Relaxed structures from a DFT study of interstitial Ru in GeO2 (P3121)

They can include metastable forms and reference structures, such as a clean host or a free molecule. Learned potentials proposed many of the starting structures, and made any amorphous part.

A periodic cell (Ge24O48Ru, charge +3, net moment 3 μB), relaxed in HSE06:
73
Lattice="-4.9875 -8.6387 0 -9.9751 0 0 0 0 -11.3487" pbc="T T T"
O -9.345 -4.738 -11.043
O -4.284 -4.76 -10.862
O -6.665 -0.385 -10.828
O -1.808 -0.387 -10.785
O -13.784 -7.328 -9.987
O -8.768 -7.193 -9.962
O -6.324 -3.052 -9.834
O -10.909 -2.781 -9.8
Ge -10.115 -4.398 -9.558
Ge -12.607 -8.472 -9.487
Ge -7.805 -8.527 -9.447
Ge -5.072 -4.404 -9.387
O -8.438 -1.353 -8.933
O -3.821 -1.178 -8.856
O -11.218 -5.478 -8.829
O -6.263 -5.477 -8.749
Ge -7.542 -2.843 -8.484
O -8.903 -3.909 -8.354
O -6.632 -8.214 -8.16
O -11.634 -8.136 -8.119
O -4.025 -3.834 -8.148
Ru -10.284 -1.759 -8.075
Ge -6.092 -6.684 -7.468
Ge -11.04 -6.623 -7.496
Ge -3.645 -2.261 -7.511
O -4.423 -6.895 -7.073
O -6.622 -2.8 -7.071
O -9.395 -6.895 -7.04
O -1.948 -2.392 -7
O -9.688 -1.473 -6.358
O -6.948 -6.142 -6.072
O -11.922 -6.024 -6.137
O -4.39 -1.736 -6.048
Ge -13.569 -6.289 -5.648
Ge -8.609 -6.31 -5.588
Ge -6.054 -2.01 -5.597
Ge -1.171 -1.856 -5.418
O -9.257 -4.757 -5.152
O -4.249 -4.76 -5.152
O -6.805 -0.503 -5.234
O -1.881 -0.37 -4.977
O -13.753 -7.395 -4.323
O -6.263 -3.068 -4.252
O -8.889 -7.351 -4.218
O -11.272 -3.063 -4.222
Ge -10.24 -4.407 -3.763
Ge -5.246 -4.402 -3.771
Ge -7.749 -0.067 -3.825
Ge -7.891 -8.632 -3.608
O -11.304 -5.675 -3.253
O -6.291 -5.702 -3.291
O -8.769 -1.399 -3.345
O -3.85 -1.36 -3.105
O -11.758 -8.325 -2.432
O -9.267 -3.968 -2.389
O -4.273 -4.023 -2.368
O -6.85 -8.261 -2.267
Ge -11.147 -6.779 -1.92
Ge -6.152 -6.716 -1.892
Ge -8.672 -2.412 -1.934
Ge -3.668 -2.505 -1.81
O -9.503 -7.053 -1.405
O -4.509 -6.985 -1.401
O -7.065 -2.69 -1.287
O -2.049 -2.756 -1.199
O -9.503 -1.657 -0.584
O -11.967 -6.148 -0.501
O -6.983 -6.017 -0.52
O -4.501 -1.934 -0.366
Ge -8.639 -6.29 -0.118
Ge -3.658 -6.303 -0.071
Ge -6.175 -1.931 -0.042
Ge -1.15 -1.862 -0.037

A periodic cell (Ge24O48Ru, charge +2, net moment 2 μB), relaxed in HSE06:
73
Lattice="-4.9875 -8.6387 0 -9.9751 0 0 0 0 -11.3487" pbc="T T T"
Ge -1.093 -1.689 -11.345
Ru -11.792 -4.532 -11.177
O -9.651 -4.763 -10.87
O -3.972 -4.817 -10.809
O -6.748 -0.406 -10.848
O -1.74 -0.194 -10.817
O -6.106 -3.026 -10.054
O -13.844 -7.473 -9.961
O -11.175 -2.884 -9.979
O -8.787 -7.192 -9.924
Ge -5.06 -4.258 -9.46
Ge -7.734 -8.483 -9.413
Ge -7.687 -0.022 -9.438
Ge -10.137 -4.159 -9.229
O -6.057 -5.594 -9.004
O -3.668 -1.238 -8.96
O -8.638 -1.356 -8.88
O -11.267 -5.388 -8.743
O -11.661 -8.128 -8.144
O -6.715 -8.116 -8.066
O -4.026 -3.836 -8.143
O -8.958 -3.899 -8.039
Ge -6.023 -6.603 -7.57
Ge -3.45 -2.29 -7.582
Ge -11.083 -6.63 -7.498
Ge -8.395 -2.337 -7.464
O -9.41 -6.831 -7.099
O -6.741 -2.604 -7.058
O -1.786 -2.519 -7.117
O -4.394 -6.871 -7.048
O -6.913 -5.932 -6.232
O -4.282 -1.688 -6.177
O -11.897 -6.08 -6.074
O -9.298 -1.745 -6.111
Ge -8.54 -6.241 -5.707
Ge -10.969 -1.95 -5.66
Ge -5.92 -1.944 -5.663
Ge -13.56 -6.292 -5.618
O -6.682 -0.438 -5.245
O -4.186 -4.756 -5.086
O -9.162 -4.736 -5.099
O -1.594 -0.404 -5.142
O -8.73 -7.384 -4.402
O -13.738 -7.419 -4.303
O -11.222 -3.047 -4.329
O -6.128 -2.954 -4.267
Ge -7.742 -0.131 -3.904
Ge -2.722 -0.041 -3.874
Ge -10.223 -4.356 -3.782
Ge -5.2 -4.324 -3.747
O -8.754 -1.43 -3.358
O -3.675 -1.41 -3.385
O -11.284 -5.649 -3.271
O -6.322 -5.58 -3.302
O -11.727 -8.399 -2.509
O -6.93 -8.209 -2.385
O -9.367 -3.922 -2.312
O -4.239 -3.926 -2.332
Ge -11.147 -6.858 -2.046
Ge -6.354 -6.642 -1.938
Ge -8.636 -2.392 -1.919
Ge -3.65 -2.34 -1.93
O -4.748 -7.009 -1.38
O -9.574 -6.978 -1.35
O -7.027 -2.662 -1.343
O -2.063 -2.605 -1.167
O -12.186 -6.312 -0.687
O -7.159 -5.886 -0.579
O -9.461 -1.587 -0.586
O -4.519 -1.594 -0.63
Ge -6.12 -1.924 -0.055
Ge -3.857 -6.512 -0.029
Ge -8.757 -6.235 -0.018

A periodic cell (Ge24O48Ru, charge +1, net moment 1 μB), relaxed in HSE06:
73
Lattice="-4.9875 -8.6387 0 -9.9751 0 0 0 0 -11.3487" pbc="T T T"
Ge -3.744 -6.359 -11.316
Ge -8.282 -5.952 -11.328
Ge -6.084 -1.909 -11.337
O -4.254 -4.786 -10.83
O -8.592 -4.332 -10.824
O -1.723 -0.499 -10.799
O -6.708 -0.374 -10.742
Ru -10.485 -6.7 -10.471
O -11.161 -3.218 -10.108
O -13.85 -7.445 -9.969
O -8.511 -7.183 -9.986
O -6.173 -2.955 -9.96
Ge -10.041 -4.49 -9.663
Ge -5.214 -4.301 -9.45
Ge -7.83 -0.097 -9.405
Ge -2.661 -0.01 -9.436
O -6.248 -5.604 -8.953
O -8.806 -1.454 -8.99
O -11.347 -5.772 -8.857
O -3.808 -1.196 -8.915
O -6.663 -8.219 -8.08
O -9.296 -4.064 -8.121
O -4.216 -3.879 -8.101
O -11.858 -8.319 -8.006
Ge -6.135 -6.649 -7.557
Ge -8.675 -2.528 -7.609
Ge -3.675 -2.32 -7.57
Ge -11.221 -6.797 -7.431
O -7.024 -2.681 -7.072
O -2.03 -2.555 -7.087
O -9.558 -7.034 -6.979
O -4.506 -6.852 -6.998
O -7.055 -6.015 -6.229
O -9.483 -1.797 -6.246
O -4.559 -1.705 -6.208
O -11.992 -6.054 -6.078
Ge -8.674 -6.288 -5.67
Ge -6.207 -1.955 -5.718
Ge -1.154 -1.929 -5.728
Ge -3.682 -6.21 -5.609
O -9.3 -4.744 -5.178
O -6.799 -0.396 -5.212
O -1.781 -0.383 -5.234
O -4.23 -4.638 -5.139
O -6.329 -2.979 -4.308
O -11.251 -2.945 -4.311
O -13.762 -7.289 -4.239
O -8.744 -7.295 -4.239
Ge -12.709 -8.605 -3.805
Ge -10.211 -4.226 -3.796
Ge -5.257 -4.237 -3.79
Ge -2.742 -0.014 -3.835
O -6.201 -5.641 -3.368
O -3.766 -1.297 -3.285
O -11.273 -5.479 -3.181
O -8.732 -1.252 -3.25
O -6.692 -8.267 -2.484
O -11.618 -8.18 -2.485
O -9.177 -3.869 -2.437
O -4.319 -3.855 -2.376
Ge -5.976 -6.758 -2.068
Ge -11.123 -6.631 -1.931
Ge -8.579 -2.326 -1.888
Ge -3.627 -2.334 -1.892
O -4.356 -6.976 -1.468
O -1.991 -2.62 -1.398
O -6.931 -2.515 -1.38
O -9.584 -6.787 -1.031
O -6.723 -6.089 -0.636
O -9.471 -1.664 -0.556
O -4.457 -1.626 -0.525
O -12.008 -6.161 -0.427
Ge -11.081 -2.025 -0.016

A periodic cell (Ge24O48Ru, charge +3, atomic moments summing to 0.9 μB), relaxed in r2SCAN:
73
Lattice="-4.9875 -8.6387 0 -9.9751 0 0 0 0 -11.3487" pbc="T T T"
O -9.181 -4.659 -10.896
O -4.367 -4.65 -10.9
O -6.623 -0.285 -10.851
O -1.866 -0.326 -10.904
O -13.791 -7.182 -9.965
O -11.128 -2.764 -9.895
O -8.736 -7.197 -9.843
O -6.405 -3.039 -9.795
Ge -10.244 -4.306 -9.571
Ge -7.802 -8.624 -9.462
Ge -12.587 -8.344 -9.5
Ge -5.17 -4.44 -9.369
O -8.483 -1.205 -9.022
O -3.864 -1.258 -8.871
O -6.31 -5.644 -8.796
O -11.267 -5.497 -8.849
Ge -7.63 -2.683 -8.454
O -9.232 -3.502 -8.262
O -6.483 -8.45 -8.185
O -11.572 -8.154 -8.095
O -4.097 -3.94 -8.086
Ru -10.325 -1.691 -8.148
Ge -5.992 -6.828 -7.487
Ge -10.98 -6.615 -7.479
Ge -3.631 -2.346 -7.499
O -4.29 -6.972 -7.114
O -9.294 -6.863 -7.078
O -6.689 -2.848 -7.034
O -1.91 -2.454 -7.027
O -9.599 -1.492 -6.39
O -6.83 -6.264 -6.062
O -11.843 -5.985 -6.089
O -4.384 -1.753 -6.037
Ge -13.523 -6.284 -5.642
Ge -8.525 -6.324 -5.571
Ge -6.067 -2.008 -5.572
Ge -1.085 -1.875 -5.443
O -4.27 -4.743 -5.194
O -6.758 -0.442 -5.223
O -9.141 -4.731 -5.15
O -1.875 -0.385 -5.023
O -13.769 -7.366 -4.279
O -8.901 -7.362 -4.194
O -11.273 -3.093 -4.223
O -6.323 -3.082 -4.215
Ge -10.206 -4.433 -3.771
Ge -5.292 -4.448 -3.782
Ge -7.741 -0.057 -3.796
Ge -2.91 -0.054 -3.631
O -8.777 -1.429 -3.382
O -6.362 -5.769 -3.326
O -11.284 -5.733 -3.294
O -3.948 -1.396 -3.158
O -11.766 -8.346 -2.352
O -6.842 -8.358 -2.254
O -4.315 -4.102 -2.343
O -9.266 -4.022 -2.331
Ge -11.128 -6.768 -1.88
Ge -6.162 -6.775 -1.892
Ge -8.657 -2.428 -1.933
Ge -3.718 -2.535 -1.834
O -4.476 -7 -1.432
O -9.477 -7.046 -1.32
O -2.037 -2.767 -1.337
O -7.023 -2.701 -1.296
O -9.485 -1.629 -0.579
O -11.95 -6.012 -0.486
O -6.926 -6.02 -0.481
O -4.472 -1.907 -0.34
Ge -3.68 -6.194 -0.103
Ge -1.187 -1.836 -0.131
Ge -8.593 -6.274 -0.016
Ge -6.176 -1.888 -0.022

A periodic cell (Ge24O48Ru, charge +2), relaxed in HSE06:
73
Lattice="-4.9875 -8.6387 0 -9.9751 0 0 0 0 -11.3487" pbc="T T T"
Ge -6.015 -1.885 -11.339
O -1.577 -0.634 -10.866
O -9.21 -4.87 -10.817
O -4.158 -4.751 -10.791
O -6.449 -0.34 -10.497
O -13.812 -7.431 -10.076
O -8.431 -7.43 -10.076
O -6.282 -3.042 -10.072
O -11.294 -3.246 -10.021
Ge -10.239 -4.508 -9.478
Ge -5.246 -4.316 -9.509
Ge -2.435 -0.127 -9.494
Ge -7.883 -0.071 -9.433
Ru -10.122 -7.955 -9.052
O -11.147 -5.98 -8.983
O -6.252 -5.632 -8.992
O -8.819 -1.446 -9.013
O -3.841 -1.046 -8.857
O -6.499 -8.287 -8.124
O -9.336 -4.033 -8.071
O -4.311 -3.794 -8.133
O -11.929 -8.239 -7.961
Ge -6.084 -6.672 -7.611
Ge -8.71 -2.479 -7.585
Ge -3.776 -2.275 -7.519
Ge -11.386 -6.647 -7.326
O -7.063 -2.593 -7.053
O -2.12 -2.498 -7.079
O -9.673 -7 -7.044
O -4.454 -6.759 -7.023
O -7.067 -6.101 -6.306
O -9.553 -1.742 -6.266
O -4.661 -1.576 -6.211
O -12.108 -5.798 -6.054
Ge -8.668 -6.322 -5.711
Ge -1.205 -1.929 -5.697
Ge -6.3 -1.839 -5.672
Ge -3.803 -6.083 -5.553
O -9.305 -4.778 -5.258
O -4.412 -4.524 -5.153
O -1.787 -0.381 -5.18
O -6.922 -0.277 -5.212
O -8.802 -7.349 -4.325
O -11.253 -3.013 -4.34
O -6.414 -2.842 -4.25
O -13.857 -7.185 -4.224
Ge -7.731 -8.613 -3.782
Ge -12.811 -8.506 -3.765
Ge -10.178 -4.277 -3.825
Ge -5.373 -4.136 -3.742
O -6.307 -5.538 -3.318
O -11.196 -5.537 -3.205
O -3.735 -1.285 -3.235
O -8.838 -1.17 -3.23
O -9.056 -3.865 -2.549
O -11.745 -8.152 -2.438
O -6.712 -8.165 -2.446
O -4.37 -3.823 -2.359
Ge -6.047 -6.633 -1.992
Ge -8.533 -2.317 -1.961
Ge -11.065 -6.655 -1.891
Ge -3.588 -2.351 -1.875
O -4.411 -6.861 -1.458
O -9.432 -7.003 -1.378
O -1.945 -2.724 -1.438
O -6.873 -2.319 -1.427
O -6.87 -5.997 -0.579
O -11.898 -6.094 -0.458
O -9.371 -1.927 -0.482
O -4.354 -1.683 -0.438
Ge -8.491 -6.303 -0.107
Ge -11.02 -2.203 -0.052
Ge -13.574 -6.276 -0.041

A periodic cell (Ge24O48Ru, charge +1, net moment 1 μB), relaxed in DD-RSH-CAM:
73
Lattice="-4.9875 -8.6387 0 -9.9751 0 0 0 0 -11.3487" pbc="T T T"
Ge -3.735 -6.389 -11.307
Ge -6.098 -1.912 -11.336
O -4.277 -4.859 -10.806
O -8.603 -4.432 -10.824
O -1.733 -0.562 -10.745
O -6.693 -0.414 -10.687
Ru -10.5 -6.725 -10.461
O -11.103 -3.261 -10.152
O -13.813 -7.486 -9.996
O -8.489 -7.206 -10.03
O -6.15 -2.997 -10.017
Ge -10.015 -4.512 -9.674
Ge -5.209 -4.308 -9.462
Ge -7.64 -8.632 -9.429
Ge -7.816 -0.108 -9.39
O -8.758 -1.464 -8.977
O -6.22 -5.578 -8.912
O -3.79 -1.144 -8.878
O -11.307 -5.777 -8.839
O -9.281 -4.052 -8.165
O -4.225 -3.817 -8.157
O -6.667 -8.161 -8.108
O -11.888 -8.277 -8.007
Ge -8.686 -2.537 -7.622
Ge -3.708 -2.291 -7.579
Ge -6.15 -6.625 -7.546
Ge -11.233 -6.782 -7.432
O -2.099 -2.536 -7.061
O -9.599 -7.009 -6.953
O -7.076 -2.659 -7.035
O -4.557 -6.818 -6.947
O -7.108 -6.027 -6.26
O -9.544 -1.851 -6.299
O -4.621 -1.714 -6.251
O -12.029 -6.079 -6.101
Ge -8.691 -6.303 -5.671
Ge -6.231 -1.956 -5.714
Ge -1.178 -1.962 -5.74
Ge -3.686 -6.214 -5.599
O -6.809 -0.429 -5.171
O -1.774 -0.436 -5.224
O -9.322 -4.801 -5.139
O -4.212 -4.663 -5.109
O -8.689 -7.322 -4.279
O -11.226 -2.974 -4.346
O -6.288 -2.995 -4.339
O -13.72 -7.285 -4.248
Ge -12.683 -8.577 -3.788
Ge -10.204 -4.224 -3.791
Ge -5.23 -4.222 -3.796
Ge -2.699 -0.01 -3.847
O -6.132 -5.616 -3.343
O -3.706 -1.256 -3.25
O -8.685 -1.199 -3.208
O -11.231 -5.44 -3.115
O -6.639 -8.227 -2.547
O -11.606 -8.111 -2.503
O -9.173 -3.8 -2.481
O -4.326 -3.784 -2.405
Ge -5.937 -6.749 -2.085
Ge -11.125 -6.6 -1.896
Ge -8.595 -2.293 -1.89
Ge -3.639 -2.3 -1.889
O -4.355 -6.96 -1.452
O -2.042 -2.595 -1.35
O -6.984 -2.474 -1.34
O -9.601 -6.733 -1.006
O -6.737 -6.149 -0.677
O -9.519 -1.684 -0.584
O -4.507 -1.623 -0.559
O -12.025 -6.2 -0.416
Ge -8.261 -6.015 -0.003
Ge -11.092 -2.044 -0.009

A periodic cell (Ge24O48Ru, charge +2, net moment 2 μB), relaxed in DD-RSH-CAM:
73
Lattice="-4.9875 -8.6387 0 -9.9751 0 0 0 0 -11.3487" pbc="T T T"
Ge -3.652 -6.311 -11.307
Ge -1.165 -1.937 -11.345
O -9.335 -4.71 -10.896
O -6.867 -0.487 -10.911
O -4.16 -4.742 -10.825
O -1.742 -0.404 -10.798
O -8.851 -7.266 -10.105
O -6.095 -2.886 -9.98
O -13.717 -7.352 -9.925
O -11.144 -2.902 -9.907
Ge -7.82 -8.504 -9.603
Ge -12.656 -8.629 -9.491
Ge -10.203 -4.277 -9.485
Ge -5.046 -4.141 -9.495
O -11.21 -5.513 -8.873
O -6.132 -5.325 -8.892
O -3.7 -1.138 -8.875
O -8.672 -1.191 -8.693
O -6.826 -7.867 -8.282
O -11.581 -8.198 -8.234
O -9.11 -3.908 -8.184
O -4.003 -3.759 -8.173
Ge -11.084 -6.681 -7.621
Ge -6.203 -6.37 -7.591
Ge -8.419 -2.496 -7.557
Ge -3.527 -2.235 -7.577
Ru -0.539 -0.473 -7.403
O -1.838 -2.18 -7.059
O -4.712 -7.102 -6.999
O -9.489 -6.891 -7.034
O -6.834 -2.688 -7.005
O -12.088 -6.19 -6.315
O -7.07 -5.902 -6.218
O -9.437 -1.847 -6.231
O -4.378 -1.774 -6.168
Ge -13.644 -6.466 -5.688
Ge -8.648 -6.31 -5.658
Ge -5.989 -2.036 -5.632
Ge -11.019 -2.112 -5.462
O -4.308 -4.965 -5.188
O -9.314 -4.855 -5.062
O -6.718 -0.571 -5.138
O -1.517 -0.551 -4.938
O -13.739 -7.581 -4.402
O -8.629 -7.467 -4.404
O -11.317 -3.274 -4.297
O -6.123 -3.116 -4.32
Ge -5.176 -4.441 -3.788
Ge -7.725 -0.182 -3.796
Ge -10.276 -4.517 -3.682
Ge -2.664 -0.05 -3.721
O -8.73 -1.488 -3.305
O -3.656 -1.373 -3.29
O -11.319 -5.787 -3.245
O -6.203 -5.689 -3.233
O -4.168 -3.958 -2.483
O -11.796 -8.354 -2.422
O -9.336 -3.987 -2.358
O -6.793 -8.208 -2.326
Ge -11.205 -6.839 -1.883
Ge -8.683 -2.467 -1.88
Ge -3.638 -2.425 -1.927
Ge -6.162 -6.69 -1.836
O -9.552 -6.927 -1.434
O -4.57 -6.931 -1.262
O -7.079 -2.712 -1.326
O -2.063 -2.625 -1.279
O -4.572 -1.736 -0.657
O -7.083 -6.01 -0.556
O -9.543 -1.739 -0.581
O -12.012 -6.203 -0.512
Ge -8.724 -6.204 -0.119
Ge -6.167 -1.965 -0.085

A periodic cell (Ge24O48Ru, charge +3, atomic moments summing to 0.9 μB), relaxed in r2SCAN:
73
Lattice="-4.9875 -8.6387 0 -9.9751 0 0 0 0 -11.3487" pbc="T T T"
Ge -8.62 -6.289 -11.268
Ge -3.577 -6.101 -11.286
Ge -6.24 -1.875 -11.258
O -4.293 -4.552 -10.905
O -6.874 -0.291 -10.863
O -9.392 -4.745 -10.8
O -1.648 -0.058 -10.812
O -11.367 -3.247 -10.184
O -13.621 -7.1 -9.852
O -6.353 -2.936 -9.866
O -8.754 -7.251 -9.816
Ge -7.687 -8.58 -9.356
Ge -12.713 -8.529 -9.355
Ge -5.255 -4.248 -9.431
Ge -10.301 -4.315 -9.222
O -6.223 -5.648 -8.982
O -3.71 -1.321 -9.004
O -8.782 -1.235 -8.934
O -11.207 -5.738 -8.802
O -4.197 -3.927 -8.062
O -11.629 -8.334 -7.975
O -6.63 -8.259 -7.998
O -9.137 -3.891 -8.005
Ge -5.965 -6.68 -7.57
Ge -3.562 -2.365 -7.575
Ge -8.508 -2.298 -7.55
Ge -10.967 -6.803 -7.413
O -1.851 -2.578 -7.171
O -4.286 -6.944 -7.109
O -6.841 -2.577 -7.072
O -9.284 -7.034 -6.952
O -6.755 -6.011 -6.129
O -9.34 -1.694 -6.111
O -4.338 -1.699 -6.129
O -11.785 -6.053 -6.034
Ge -13.497 -6.26 -5.675
Ge -11.026 -1.966 -5.72
Ge -6.027 -1.919 -5.657
Ge -8.411 -6.277 -5.622
O -4.172 -4.688 -5.212
O -9.047 -4.705 -5.123
O -6.617 -0.35 -5.103
O -1.638 -0.42 -5.081
O -11.302 -3.086 -4.368
O -13.766 -7.296 -4.261
O -6.272 -3.006 -4.262
O -8.59 -7.254 -4.138
Ge -10.284 -4.436 -3.925
Ge -5.271 -4.4 -3.884
Ge -12.712 -8.611 -3.794
Ge -2.752 -0.089 -3.792
O -11.245 -5.777 -3.335
O -6.272 -5.765 -3.341
O -8.831 -1.288 -3.321
O -3.918 -1.278 -3.278
O -4.351 -4.035 -2.391
O -11.844 -8.285 -2.271
O -9.491 -3.938 -2.347
O -6.647 -8.347 -2.226
Ge -8.592 -2.412 -2.023
Ge -11.072 -6.765 -1.886
Ge -3.937 -2.412 -1.927
Ge -6.059 -6.583 -1.816
O -2.192 -2.431 -1.45
O -9.447 -7.036 -1.292
O -7.052 -2.684 -1.288
O -4.446 -6.97 -1.239
Ge -1.337 -0.963 -0.879
O -9.803 -1.952 -0.702
O -11.896 -5.719 -0.619
Ru -10.823 -3.784 -0.582
O -7.015 -5.891 -0.526
O -4.608 -1.625 -0.522

A periodic cell (Ge24O48Ru, charge +1, atomic moments summing to 1 μB), relaxed in r2SCAN:
73
Lattice="-4.9875 -8.6387 0 -9.9751 0 0 0 0 -11.3487" pbc="T T T"
Ge -6.077 -1.962 -11.333
Ge -1.164 -1.816 -11.287
O -4.138 -4.695 -10.862
O -6.693 -0.381 -10.868
O -1.878 -0.258 -10.943
O -9.377 -4.493 -10.712
O -13.772 -7.359 -9.964
O -8.865 -7.178 -10.023
O -6.285 -3.034 -9.959
O -11.363 -2.763 -9.81
Ge -7.847 -8.518 -9.508
Ge -5.184 -4.316 -9.47
Ge -7.689 0 -9.455
Ge -10.351 -4.114 -9.274
O -6.221 -5.655 -9.014
O -3.871 -1.224 -8.975
O -11.365 -5.499 -8.866
O -8.716 -1.331 -8.94
O -11.667 -8.211 -8.079
O -6.775 -8.245 -8.123
O -4.189 -3.896 -8.079
O -9.274 -3.881 -7.911
Ge -6.07 -6.716 -7.621
Ge -3.59 -2.308 -7.609
Ge -11.085 -6.642 -7.543
Ge -8.544 -2.333 -7.5
O -9.402 -6.896 -7.086
O -4.385 -6.933 -7.144
O -6.88 -2.658 -7.054
O -1.918 -2.592 -7.112
O -6.864 -6.062 -6.177
O -4.384 -1.662 -6.164
O -11.883 -6.037 -6.075
O -9.4 -1.629 -6.117
Ge -8.525 -6.311 -5.677
Ge -3.629 -6.219 -5.721
Ge -6.046 -1.936 -5.676
Ge -1.116 -1.91 -5.7
O -6.781 -0.38 -5.281
O -4.257 -4.656 -5.226
O -1.789 -0.372 -5.201
O -9.088 -4.718 -5.127
O -13.833 -7.286 -4.325
O -8.79 -7.339 -4.253
O -11.269 -3.04 -4.328
O -6.244 -2.94 -4.235
Ge -7.866 -0.044 -3.943
Ge -10.183 -4.312 -3.847
Ge -5.241 -4.322 -3.797
Ge -2.749 -0.036 -3.752
O -8.885 -1.362 -3.36
O -6.301 -5.644 -3.328
O -3.714 -1.429 -3.285
O -11.14 -5.564 -2.975
O -11.859 -8.417 -2.505
O -6.61 -8.319 -2.447
O -4.196 -4.03 -2.394
O -9.285 -3.822 -2.32
Ge -10.879 -7.112 -1.944
Ge -6.11 -6.712 -1.928
Ge -3.575 -2.472 -1.87
Ge -8.601 -2.212 -1.85
O -9.316 -7.769 -1.463
O -4.44 -6.932 -1.414
O -6.956 -2.582 -1.395
O -1.904 -2.735 -1.292
Ru -10.448 -4.894 -0.98
O -7.059 -6.039 -0.604
O -11.855 -6.306 -0.506
O -9.465 -1.571 -0.458
O -4.391 -1.837 -0.448
Ge -8.765 -6.414 -0.286
Ge -13.593 -6.299 -0.001
